PtHg2Zn3 (P4/mmm)

PtHg2Zn3 was derived from NiAu2Zn3 (P4/mmm) by replacing Ni by Pt, then replacing Au by Hg.

Method
We optimised the atoms and lattice with plane-wave r2SCAN in our DFT code, keeping the symmetry. For comparison we relaxed it with the hybrid HSE06 (our DFT code) and PBEsol (our DFT code).

Computing times, on virtual CPUs of a shared AMD EPYC server
Method | k-points | One run
r2SCAN (our DFT code) | 13×13×4 | 59 s on 1 CPU
r2SCAN (GPAW) | 13×13×4 | not given
PBEsol (our DFT code) | 13×13×4 | 41 s on 1 CPU
r2SCAN+SOC (our DFT code) | 13×13×4 | 94 s on 2 CPUs
HISS (our DFT code) | 11×11×3 | 88 s on 6 CPUs
HSE06 (our DFT code) | 11×11×3 | 61 s on 6 CPUs
One run is the wall time to compute the 6-atom cell from scratch, at fixed geometry with those k-points, plus any analysis of its bands, orbitals and charges, which differs between methods.

A machine-learned potential finds that this structure, once disturbed, distorts and gains at least 53 meV per atom. HSE06 tends to make a metal's bands too wide and its moments too large, so a GGA is often nearer to measurement. The density of states is a broadened average over interpolated bands, and can be 20% or more from the value at the Fermi level itself.

Structure
data_PtHg2Zn3
_symmetry_space_group_name_H-M 'P4/mmm'
_symmetry_Int_Tables_number 123
_cell_length_a 3.009
_cell_length_b 3.009
_cell_length_c 11.342
_cell_angle_alpha 90
_cell_angle_beta 90
_cell_angle_gamma 90
loop_
_atom_site_label
_atom_site_fract_x
_atom_site_fract_y
_atom_site_fract_z
Pt1 0 0 0
Zn1 0.5 0.5 0.5
Zn2 0.5 0.5 0.1376
Hg1 0 0 0.3215

Properties
Formation energy (eV/atom): r2SCAN gives −0.071, HSE06 gives −0.162, PBEsol gives −0.100
Volume per atom (Å³): r2SCAN gives 17.11, HSE06 gives 17.48, PBEsol gives 16.65
Density of states at E_F (states/eV per atom): r2SCAN gives 0.30, HSE06 gives 0.25, PBEsol gives 0.29
Highest phonon at Γ (cm⁻¹): r2SCAN gives 166, HSE06 gives 169, PBEsol gives 173

It has no band gap in r2SCAN. It has none in HISS or HSE06 either. Local-orbital LDA in the program SIESTA disagrees on the volume per atom, giving 15.38 Å³.

Stability
At 0 K, r2SCAN finds a vibration that is very soft or unstable, though local-orbital LDA in the program SIESTA finds no imaginary vibration at the zone centre.